Relaxed structures: LaCu4Ni

Biaxial strain was applied to LaCu4Ni in the (001) plane. Positive strain is tensile. Indices refer to the conventional cell of the ordered crystal (Cmmm). On the hexagonal axes of the simpler crystal in which Cu and Ni aren't told apart, (001) is of the type {0001}. The atoms and the rest of the lattice relaxed, so that the only stress is the imposed one.

LaCu4Ni (Cmmm), -1% biaxial strain in the (001) plane, relaxed in PBEsol (GPAW):
{"group": "Cmmm", "cell": {"a": 5.02, "b": 8.726, "c": 4.028}, "sites": [["Cu", "4f", 0.25, 0.25, 0.5], ["Cu", "4i", 0, 0.3363, 0], ["La", "2a", 0, 0, 0], ["Ni", "2c", 0, 0.5, 0.5]]}

LaCu4Ni (Cmmm), -2% biaxial strain in the (001) plane, relaxed in PBEsol (GPAW):
{"group": "Cmmm", "cell": {"a": 4.969, "b": 8.637, "c": 4.061}, "sites": [["Cu", "4f", 0.25, 0.25, 0.5], ["Cu", "4i", 0, 0.3361, 0], ["La", "2a", 0, 0, 0], ["Ni", "2c", 0, 0.5, 0.5]]}

LaCu4Ni (Cmmm), -3% biaxial strain in the (001) plane, relaxed in PBEsol (GPAW):
{"group": "Cmmm", "cell": {"a": 4.919, "b": 8.549, "c": 4.095}, "sites": [["Cu", "4f", 0.25, 0.25, 0.5], ["Cu", "4i", 0, 0.3359, 0], ["La", "2a", 0, 0, 0], ["Ni", "2c", 0, 0.5, 0.5]]}

LaCu4Ni (Cmmm), -3% biaxial strain in the (001) plane, other dimensions held, relaxed in PBEsol (GPAW):
{"group": "Cmmm", "cell": {"a": 4.919, "b": 8.549, "c": 3.993}, "sites": [["Cu", "4f", 0.25, 0.25, 0.5], ["Cu", "4i", 0, 0.3358, 0], ["La", "2a", 0, 0, 0], ["Ni", "2c", 0, 0.5, 0.5]]}
